Crystal record: Ca3Mn2O5 (Immm)

The starting structure is that of Sr3Fe2O5 (Immm), with Fe replaced by Mn, and Sr replaced by Ca.

VASP relaxed the atoms and the lattice in PBE+U, with PBE PAW potentials (O, Ca_pv, Mn_pv), a 520 eV cutoff, Gaussian smearing of 0.05 eV, U = 3.9 eV on Mn d and 7×7×7 k-points along the computed cell's own vectors. r2SCAN was run once at that geometry, with no U, from the same starting spins. The spins are collinear and spin–orbit coupling is left out, so no moment has an orbital part. An atom's moment is the part within a sphere round it, so the atoms' moments needn't add up to the cell's. In a test, such moments on V to Ni lay typically 0.2 to 0.4 μB from measured ordered moments. In a test, a search of spin orders like the one below ended with antiparallel spins for three in four known antiferromagnets, and with parallel ones for seven in eight ferromagnets.

Computing times, on virtual CPUs of a shared server
Method | k-points | Work | Runs | Total CPU time
PBE+U (VASP) | 7×7×7 | 1 cell of 10 atoms, relaxed | 8 | 5.1 h
r2SCAN (VASP) | 7×7×7 | 1 cell of 10 atoms, fixed geometry | 1 | 30 min
A total includes any relaxation, mostly from another method's geometry, and further runs for band edges, spin states, other properties or references, whose cells and meshes can differ.

In a metal, r2SCAN tends to overstate moments. The PBE+U formation energy is against the pure elements, each relaxed by the same method but with no U on Mn. It includes the fitted corrections of Wang et al. (2021) that the Materials Project uses: −0.687 eV for each O and −1.668 eV for each Mn. In a test on known compounds, such values lay typically 0.05 eV per atom from measured enthalpies, and over 0.18 in one case of ten. It doesn't show whether the crystal is stable against other compounds.

Property | Method and value
Net spin moment of the 10-atom cell | PBE+U gives 8.29 μB, r2SCAN gives 7.24 μB
Formation energy | PBE+U gives −2.604 eV/atom
Volume | PBE+U gives 13.22 Å³ per atom

In PBE+U the state given has parallel spins, and no gap or one of under 0.1 eV. Its spins started with sizes of 5 μB on Mn. The crystal was first relaxed from a start with parallel spins, and two other patterns of signs were then tried at that geometry. The first state is the one given. The nearest other had antiparallel spins that cancel, and lay within 1 meV per atom of Mn of it, above or below. So small a difference leaves the true order open. The relaxation kept the symmetry of the atoms and their starting spins. Any distortions of under 0.02 Å were then averaged out. r2SCAN reached another spin state than PBE+U did.

The crystal is orthorhombic, Immm (No. 71), with a = 3.284 Å, b = 3.949 Å, c = 20.396 Å. These and the sites are of the conventional cell, and the computed one has 10 atoms.

Element | Site | Position | Spin moment in PBE+U (μB) | Spin moment in r2SCAN (μB)
O | 4i | 0, 0, 0.1974 | 0.00 | 0.01
O | 4j | 0, 1/2, 0.0974 | 0.00 | 0.02
O | 2a | 0, 0, 0 | −0.01 | 0.02
Ca | 4i | 0, 0, 0.3098 | 0.00 | −0.01
Ca | 2c | 0, 0, 1/2 | −0.01 | −0.01
Mn | 4i | 0, 0, 0.0986 | 4.04 | 3.52